Relaxed structures: LiAgCl2

Films of LiAgCl2 with (11-20) faces were cut to different thicknesses. Each has the bulk's composition, and bare surfaces. Indices refer to the conventional cell of the ordered crystal (R-3m). On the cubic axes of the simpler crystal in which Li and Ag aren't told apart, (11-20) is of the type {110}. The in-plane lattice was held at the bulk's, and all atoms relaxed.

The (11-20) surface of LiAgCl2 (R-3m), 3.7 Å film, relaxed in PBEsol (VASP):
8
Lattice="6.5198 -0.0021 0 -2.1214 6.0854 0 0 0 14.8592" pbc="T T F"
Cl 1.884 1.296 5.941
Cl 2.515 4.787 5.941
Ag 0 0 6.047
Li 3.26 -0.001 7.342
Li 2.199 3.042 7.517
Ag -1.061 3.043 8.813
Cl 3.576 1.745 8.919
Cl 0.823 4.338 8.919

The (11-20) surface of LiAgCl2 (R-3m), 5.6 Å film, relaxed in PBEsol (VASP):
12
Lattice="6.5198 -0.0021 0 -2.1214 6.0854 0 0 0 16.7185" pbc="T T F"
Cl 0.969 1.661 6.48
Cl 3.43 4.423 6.48
Ag -1.061 3.043 6.56
Li 3.26 -0.001 6.749
Ag 0 0 8.359
Cl 4.094 1.437 8.359
Li 2.199 3.042 8.359
Cl 0.305 4.646 8.359
Li 3.26 -0.001 9.97
Cl 0.969 1.661 10.239
Ag -1.061 3.043 10.158
Cl 3.43 4.423 10.239

The (11-20) surface of LiAgCl2 (R-3m), 7.4 Å film, relaxed in PBEsol (VASP):
16
Lattice="6.5198 -0.0021 0 -2.1214 6.0854 0 0 0 18.5778" pbc="T T F"
Cl 1.057 1.687 6.398
Cl 3.341 4.396 6.398
Ag -1.061 3.043 6.659
Li 3.26 -0.001 6.942
Ag 0 0 8.072
Li 2.199 3.042 8.103
Cl 4.232 1.466 8.448
Cl 0.167 4.618 8.448
Cl 1.227 1.575 10.13
Cl 3.171 4.508 10.13
Li 3.26 -0.001 10.475
Ag -1.061 3.043 10.506
Li 2.199 3.042 11.635
Ag 0 0 11.919
Cl 4.402 1.353 12.179
Cl -0.003 4.73 12.179
